Relaxed structures: Cd2AsI

One point defect at a time was put into Cd2AsI: As vacancy; Cd vacancy (4-fold site). The perfect cell has 28 atoms. Its lattice was held, and the atoms relaxed.

Cd2AsI (R3m), relaxed in PBEsol (GPAW):
{"group": "R3m", "cell": {"a": 4.469, "c": 22.541}, "sites": [["As", "3a", 0, 0, 0.8841], ["Cd", "3a", 0, 0, 0.2222], ["Cd", "3a", 0, 0, 0.7718], ["I", "3a", 0, 0, 0.3719]]}

A neutral Cd vacancy (4-fold site) in Cd2AsI (R3m), 28-atom cell, spin-polarized, relaxed in PBEsol (GPAW):
{"group": "R3", "cell": {"a": 11.823, "c": 22.541}, "sites": [["As", "3a", 0, 0, 0.9639], ["As", "9b", 0.0483, 0.2382, 0.6428], ["As", "9b", 0.1433, 0.7137, 0.9746], ["Cd", "3a", 0, 0, 0.6362], ["Cd", "9b", 0.0475, 0.2392, 0.297], ["Cd", "9b", 0.0477, 0.2466, 0.7553], ["Cd", "9b", 0.1418, 0.7137, 0.6319], ["Cd", "9b", 0.147, 0.7227, 0.0872], ["I", "3a", 0, 0, 0.4851], ["I", "9b", 0.0502, 0.2442, 0.1533], ["I", "9b", 0.1403, 0.7121, 0.4845]]}
